Relaxed structures: TiBi2

Films of TiBi2 with (100) faces were cut to different thicknesses. Each has the bulk's composition, and bare surfaces. The in-plane lattice was held at the bulk's, and all atoms relaxed.

The (100) surface of TiBi2 (Fddd), 4.3 Å film, relaxed in r2SCAN:
18
Lattice="10.2373 0 0 -5.1187 9.8262 0 0 0 15.866" pbc="T T F"
Bi 2.186 3.392 5.794
Bi 2.932 6.435 5.794
Bi -0.942 4.862 6.346
Bi 6.061 4.965 6.346
Ti 7.611 2.728 7.443
Ti -2.492 7.098 7.443
Bi 1.57 0 7.933
Bi 8.668 0 7.933
Bi 5.119 1.517 7.933
Ti 0 2.631 7.933
Ti 5.119 7.195 7.933
Bi 0 8.309 7.933
Ti 2.627 2.728 8.423
Ti 2.492 7.098 8.423
Bi 0.942 4.862 9.52
Bi 4.176 4.965 9.52
Bi 8.051 3.392 10.072
Bi -2.932 6.435 10.072

The (100) surface of TiBi2 (Fddd), 4.3 Å film, relaxed in PBEsol:
18
Lattice="10.1125 0 0 -5.0563 9.7409 0 0 0 15.866" pbc="T T F"
Bi 2.265 3.286 6.077
Bi 2.791 6.455 6.077
Bi -0.893 4.852 6.459
Bi 5.949 4.889 6.459
Ti 7.541 2.557 7.122
Ti -2.485 7.184 7.122
Bi 1.62 0 7.933
Bi 8.492 0 7.933
Bi 5.056 1.593 7.933
Ti 0 2.579 7.933
Ti 5.056 7.162 7.933
Bi 0 8.148 7.933
Ti 2.571 2.557 8.744
Ti 2.485 7.184 8.744
Bi 0.893 4.852 9.407
Bi 4.163 4.889 9.407
Bi 7.847 3.286 9.789
Bi -2.791 6.455 9.789

The (100) surface of TiBi2 (Fddd), 5.7 Å film, relaxed in r2SCAN:
24
Lattice="10.2373 0 0 -5.1187 9.8262 0 0 0 17.2991" pbc="T T F"
Bi 2.04 3.473 6.231
Bi 3.079 6.353 6.231
Bi 4.572 1.812 6.897
Bi 0.547 8.014 6.897
Bi 1.559 0.088 7.266
Bi 6.106 4.851 7.311
Bi -0.987 4.975 7.311
Bi 3.56 9.738 7.266
Ti 7.347 2.351 7.763
Ti -2.228 7.475 7.763
Ti 0.034 2.458 8.228
Ti 5.085 7.368 8.228
Ti 2.526 2.455 9.071
Ti 2.593 7.371 9.071
Ti 5.45 2.562 9.536
Ti -0.331 7.264 9.536
Bi 6.691 0.062 9.988
Bi 1 4.825 10.033
Bi 4.118 5.001 10.033
Bi -1.572 9.765 9.988
Bi 8.225 3.101 10.402
Bi -3.106 6.725 10.402
Bi 0.52 1.44 11.068
Bi 4.599 8.386 11.068

The (100) surface of TiBi2 (Fddd), 5.7 Å film, relaxed in PBEsol:
24
Lattice="10.1125 0 0 -5.0563 9.7409 0 0 0 17.2991" pbc="T T F"
Bi 1.996 3.439 6.261
Bi 3.061 6.302 6.261
Bi 4.529 1.748 6.921
Bi 0.528 7.993 6.921
Bi 1.552 0.108 7.303
Bi 6.011 4.811 7.31
Bi -0.955 4.93 7.31
Bi 3.504 9.633 7.303
Ti 7.262 2.326 7.766
Ti -2.206 7.415 7.766
Ti 0.013 2.428 8.223
Ti 5.044 7.313 8.223
Ti 2.515 2.443 9.076
Ti 2.541 7.298 9.076
Ti 5.379 2.544 9.533
Ti -0.322 7.197 9.533
Bi 6.63 0.059 9.989
Bi 0.976 4.762 9.996
Bi 4.08 4.979 9.996
Bi -1.573 9.682 9.989
Bi 8.112 3.122 10.378
Bi -3.056 6.619 10.378
Bi 0.532 1.431 11.038
Bi 4.524 8.31 11.038

The (100) surface of TiBi2 (Fddd), 7.2 Å film, relaxed in r2SCAN:
30
Lattice="10.2373 0 0 -5.1187 9.8262 0 0 0 18.7321" pbc="T T F"
Bi -0.941 4.667 6.217
Bi 6.06 5.159 6.217
Bi 2.352 3.302 6.498
Bi 2.766 6.524 6.498
Ti 7.524 2.506 6.779
Ti -2.405 7.32 6.779
Bi 1.597 0.037 7.325
Bi 3.522 9.789 7.325
Bi 4.935 1.593 7.768
Bi 0.183 8.233 7.768
Ti -0.005 2.459 8.048
Ti 5.123 7.367 8.048
Ti 2.559 2.36 9.366
Bi 7.678 3.354 9.366
Bi 0.906 4.913 9.366
Bi 4.213 4.913 9.366
Bi -2.559 6.472 9.366
Ti 2.559 7.466 9.366
Ti 5.123 2.459 10.685
Ti -0.005 7.367 10.685
Bi 0.183 1.593 10.965
Bi 4.935 8.233 10.965
Bi 3.522 0.037 11.407
Bi 1.597 9.789 11.407
Ti 7.832 2.506 11.953
Ti -2.713 7.32 11.953
Bi 2.766 3.302 12.234
Bi 2.352 6.524 12.234
Bi 6.06 4.667 12.515
Bi -0.941 5.159 12.515

The (100) surface of TiBi2 (Fddd), 7.2 Å film, relaxed in PBEsol:
30
Lattice="10.1125 0 0 -5.0563 9.7409 0 0 0 18.7321" pbc="T T F"
Bi -0.881 4.696 6.345
Bi 5.937 5.045 6.345
Bi 2.369 3.259 6.528
Bi 2.687 6.482 6.528
Ti 7.437 2.495 6.769
Ti -2.381 7.246 6.769
Bi 1.629 0.027 7.443
Bi 3.427 9.714 7.443
Bi 4.911 1.58 7.823
Bi 0.145 8.161 7.823
Ti -0.015 2.444 8.031
Ti 5.071 7.297 8.031
Ti 2.528 2.352 9.366
Bi 7.584 3.315 9.366
Bi 0.864 4.87 9.366
Bi 4.193 4.87 9.366
Bi -2.528 6.426 9.366
Ti 2.528 7.389 9.366
Ti 5.071 2.444 10.701
Ti -0.015 7.297 10.701
Bi 0.145 1.58 10.909
Bi 4.911 8.161 10.909
Bi 3.427 0.027 11.289
Bi 1.629 9.714 11.289
Ti 7.731 2.495 11.964
Ti -2.675 7.246 11.964
Bi 2.687 3.259 12.204
Bi 2.369 6.482 12.204
Bi 5.937 4.696 12.387
Bi -0.881 5.045 12.387

The (100) surface of TiBi2 (Fddd), 8.6 Å film, relaxed in r2SCAN:
36
Lattice="10.2373 0 0 -5.1187 9.8262 0 0 0 20.1651" pbc="T T F"
Bi -0.928 4.758 6.271
Bi 6.047 5.068 6.271
Bi 2.41 3.306 6.497
Bi 2.709 6.52 6.497
Ti 7.506 2.55 6.863
Ti -2.388 7.276 6.863
Bi 1.623 0.025 7.341
Bi 3.496 9.801 7.341
Bi 4.973 1.605 7.871
Bi 0.146 8.221 7.871
Ti -0.045 2.534 7.963
Ti 5.163 7.292 7.963
Bi 0.853 4.934 9.309
Bi 4.265 4.892 9.309
Ti 2.552 2.417 9.356
Ti 2.566 7.409 9.356
Bi 7.686 3.386 9.51
Bi -2.567 6.44 9.51
Bi -0.008 1.527 10.655
Bi 5.126 8.299 10.655
Ti 5.126 2.496 10.809
Ti -0.007 7.33 10.809
Bi 3.413 0.021 10.856
Bi 1.706 9.805 10.856
Ti 7.723 2.379 12.203
Ti -2.604 7.447 12.203
Bi 2.705 3.308 12.294
Bi 2.414 6.518 12.294
Bi -0.936 4.938 12.824
Bi 6.055 4.888 12.824
Ti 0.172 2.363 13.302
Ti 4.947 7.463 13.302
Bi 5.268 1.607 13.668
Bi -0.149 8.219 13.668
Bi 8.606 0.155 13.894
Bi -3.487 9.671 13.894

The (100) surface of TiBi2 (Fddd), 8.6 Å film, relaxed in PBEsol:
36
Lattice="10.1125 0 0 -5.0563 9.7409 0 0 0 20.1651" pbc="T T F"
Bi -0.865 4.751 6.391
Bi 5.921 4.99 6.391
Bi 2.384 3.27 6.526
Bi 2.672 6.471 6.526
Ti 7.438 2.529 6.839
Ti -2.382 7.212 6.839
Bi 1.661 0.029 7.473
Bi 3.396 9.712 7.473
Bi 4.942 1.602 7.912
Bi 0.114 8.138 7.912
Ti -0.061 2.5 7.98
Ti 5.118 7.241 7.98
Ti 2.509 2.396 9.356
Bi 0.831 4.878 9.362
Bi 4.226 4.863 9.362
Ti 2.548 7.344 9.356
Bi 7.592 3.349 9.497
Bi -2.536 6.392 9.497
Bi -0.008 1.521 10.668
Bi 5.064 8.22 10.668
Bi 3.359 0.008 10.803
Ti 5.076 2.474 10.809
Ti -0.02 7.267 10.809
Bi 1.698 9.733 10.803
Ti 7.646 2.371 12.185
Ti -2.59 7.37 12.185
Bi 2.642 3.268 12.253
Bi 2.414 6.473 12.253
Bi 5.924 4.841 12.692
Bi -0.867 4.9 12.692
Ti 0.147 2.341 13.326
Ti 4.91 7.4 13.326
Bi 5.201 1.601 13.639
Bi -0.144 8.14 13.639
Bi 8.449 0.119 13.774
Bi -3.393 9.622 13.774
